Crystal record: Ta2Mo (Fmmm)

The starting structure is that of Ta (Im-3m), with 1/3 of the Ta replaced by Mo in one ordered arrangement.

The geometry is from PBE (VASP, 450 eV cutoff) under symmetry constraints. Values from the machine-learned potential PET-MAD-S 1.6 follow a separate relaxation.

Computing times, on virtual CPUs of a shared server
Method | k-points | One run
PBE (VASP) | 13×13×13 | not given
SCAN (GPAW) | 13×13×13 | 13 min on 8 CPUs
PET-MAD-S 1.6 | n/a | under 1 s on 1 CPU
One run is the wall time to compute the 3-atom cell from scratch, at fixed geometry with those k-points, plus any analysis of its bands, orbitals and charges, which differs between methods.

The density of states is a broadened average over interpolated bands, and can be 20% or more from the value at the Fermi level itself. The Fermi velocity is from interpolated bands, which at times puts it 10 to 20% too low.

The crystal is orthorhombic (Fmmm). Its primitive cell in extended XYZ format, in Å:
3
Lattice="1.6217 2.3669 0 -1.6217 2.3669 0 1.6217 0 6.7935" pbc="T T T"
Mo 0 0 0
Ta 1.622 2.367 4.587
Ta 0 2.367 2.207

Property | Method and value
Formation energy (eV/atom) | PBE gives −0.068, PET-MAD-S 1.6 gives −0.061
Volume per atom (Å³) | PBE gives 17.38, PET-MAD-S 1.6 gives 17.22
Bulk modulus (GPa) | PBE gives 212, PET-MAD-S 1.6 gives 152
Density of states at E_F (states/eV per atom) | PBE gives 0.91
Shear modulus (GPa) | PBE gives 69, PET-MAD-S 1.6 gives 57
Debye temperature from elasticity (K) | PBE gives 281, PET-MAD-S 1.6 gives 254
Highest phonon at Γ (cm⁻¹) | PBE gives 194, PET-MAD-S 1.6 gives 176
Mean Fermi velocity (10⁵ m/s) | PBE gives 5.5

It has no band gap in PBE, and the states at the Fermi level are mainly Ta d and Mo d.

At 0 K, PBE finds no imaginary vibration at the zone centre.